Pt3Pd5 (I-4m2)

The starting structure is a calculated one from the Alexandria database (agm003290325).

The geometry is from r2SCAN (VASP, 500 eV cutoff) under symmetry constraints. Single-point runs followed with the hybrid HSE06 (VASP). Values from PBEsol (VASP) and the machine-learned potential PET-OMat-S follow a separate relaxation.

Computing times, on virtual CPUs of a shared Intel Xeon server
Method | k-points | One run
r2SCAN (VASP) | 9×9×9 | not given
r2SCAN (GPAW) | 9×9×9 | 29 min on 8 CPUs
PBEsol (VASP) | 9×9×9 | not given
HSE06 (VASP) | 8×8×8 | not given
PET-OMat-S | n/a | under 1 s on 1 CPU
PBEsol+DMFT (w2dynamics) | 10×10×10 | not given
One run is the wall time to compute the 8-atom cell from scratch, at fixed geometry with those k-points, plus any analysis of its bands, orbitals and charges, which differs between methods. HSE06 (VASP) takes its exact exchange from every second k-point along each axis. DMFT's k-points and times are for primitive cells, which can have fewer atoms, and one run covers its bands and all the iterations of its loop.

HSE06 tends to make a metal's bands too wide and its moments too large, so a GGA is often nearer to measurement. The density of states is a broadened average over interpolated bands, and can be 20% or more from the value at the Fermi level itself.

Tetragonal, I-4m2 (No. 119), with a = 3.916 Å, c = 15.716 Å
Pd 2a (0, 0, 0), 4e (0, 0, 0.2511), 4f (0, 1/2, 0.1244)
Pt 2b (0, 0, 1/2), 4f (1/2, 0, 0.1257)

At 0 K, PET-OMat-S finds no imaginary vibration in a supercell of 32 atoms.

Method | Formation energy (eV/atom) | Volume per atom (Å³) | Bulk modulus (GPa) | Density of states at E_F (states/eV per atom)
r2SCAN | −0.029 | 15.06 | n/a | 1.80
HSE06 | n/a | n/a | n/a | 1.09
PBEsol | −0.026 | 14.66 | n/a | 1.84
PET-OMat-S | −0.041 | 15.35 | 193 | n/a

It has no band gap in r2SCAN, and the states at the Fermi level are mainly Pd d and Pt d. It has none in HSE06 either. The force field EAM disagrees on the bulk modulus, giving 253 GPa. Dynamical mean-field theory (PBEsol+DMFT in w2dynamics; U = 5.1 eV and J = 0.7 eV on Pd d) describes the paramagnet at 600 K. Such results depend on U and J. The paramagnet is a Fermi liquid. It has a mass enhancement of 1.1 and no large unscreened d moment.